Relaxed structures: Ga5AlAs6

One point defect at a time was put into Ga5AlAs6: As vacancy (site 4 of 4); Al-on-As antisite (site 4 of 4); As-on-Ga antisite (site 1 of 3). The perfect cell has 24 atoms. Its lattice was held, and the atoms relaxed.

Ga5AlAs6 (R3), relaxed in PBEsol (GPAW):
{"group": "R3", "cell": {"a": 6.946, "c": 19.823}, "sites": [["Al", "3a", 0, 0, 0.8333], ["As", "3a", 0, 0, 0.2915], ["As", "3a", 0, 0, 0.6249], ["As", "3a", 0, 0, 0.9578], ["As", "9b", 0.0004, 0.6667, 0.4583], ["Ga", "3a", 0, 0, 0.1668], ["Ga", "3a", 0, 0, 0.5002], ["Ga", "9b", 0.0002, 0.6671, 0.0003]]}

A neutral As vacancy (site 4 of 4) in Ga5AlAs6 (R3), 24-atom cell, relaxed in PBEsol (GPAW):
23
Lattice="3.4729 6.0153 0 3.4729 -6.0153 0 0 -4.0102 -13.2155" pbc="T T T"
Ga 4.898 -4.016 -13.065
Ga 1.019 -2.234 -13.065
Ga 4.502 0.235 -13.065
As 3.473 -6.015 -12.386
As 3.473 -2.005 -12.418
Al 3.473 2.005 -10.281
Ga 3.473 -2.005 -9.961
Ga 3.473 -6.015 -9.926
As 4.699 -4.002 -9.176
As 1.131 -2.069 -9.176
As 4.589 0.055 -9.176
Ga 4.678 -3.989 -6.654
Ga 1.153 -2.057 -6.654
Ga 4.588 0.03 -6.654
As 3.473 -6.015 -5.89
As 3.473 -2.005 -5.765
As 3.473 2.005 -5.69
Ga 3.473 -6.015 -3.401
Al 3.473 -2.005 -3.22
Ga 3.473 2.005 -3.158
As 4.588 -4.06 -2.385
As 1.136 -1.943 -2.385
As 4.695 -0.012 -2.385

A neutral Al-on-As antisite (site 4 of 4) in Ga5AlAs6 (R3), 24-atom cell, relaxed in PBEsol (GPAW):
24
Lattice="3.4729 6.0153 0 3.4729 -6.0153 0 0 -4.0102 -13.2155" pbc="T T T"
As 3.473 -6.015 -12.404
As 3.473 -2.005 -12.389
Al 3.473 2.005 -12.273
Ga 3.473 -6.015 -9.925
Ga 3.473 -2.005 -9.911
Al 3.473 2.005 -9.775
As 4.604 -4.013 -9.054
As 1.168 -1.981 -9.054
As 4.646 -0.021 -9.054
Ga 4.601 -4.014 -6.599
Ga 1.169 -1.977 -6.599
Ga 4.649 -0.024 -6.599
As 3.473 -2.005 -5.764
As 3.473 2.005 -5.835
As 3.473 -6.015 -5.746
Ga 3.473 2.005 -3.379
Ga 3.473 -6.015 -3.288
Al 3.473 -2.005 -3.319
As 4.648 -3.995 -2.509
As 1.162 -2.028 -2.509
As 4.608 0.007 -2.509
Ga 4.629 -4.025 -0.059
Ga 1.146 -1.997 -0.059
Ga 4.644 0.006 -0.059

A neutral As-on-Ga antisite (site 1 of 3) in Ga5AlAs6 (R3), 24-atom cell, relaxed in PBEsol (GPAW):
24
Lattice="3.4729 6.0153 0 3.4729 -6.0153 0 0 -4.0102 -13.2155" pbc="T T T"
Ga 4.608 -8.028 -13.19
Ga 1.162 -5.992 -13.19
Ga 4.649 -4.025 -13.19
As 3.473 -6.015 -12.375
As 3.473 -2.005 -12.421
As 3.473 2.005 -12.335
Ga 3.473 -2.005 -9.953
Ga 3.473 -6.015 -9.916
Al 3.473 2.005 -9.868
As 4.617 -4.005 -9.097
As 1.169 -1.997 -9.097
As 4.632 -0.014 -9.097
Ga 4.605 -4.005 -6.636
Ga 1.175 -1.986 -6.636
Ga 4.639 -0.024 -6.636
As 3.473 2.005 -5.905
As 3.473 -6.015 -5.79
As 3.473 -2.005 -5.769
Ga 3.473 -6.015 -3.329
Al 3.473 -2.005 -3.312
As 3.473 2.005 -3.295
As 4.524 -4.007 -2.428
As 1.213 -1.914 -2.428
As 4.681 -0.094 -2.428
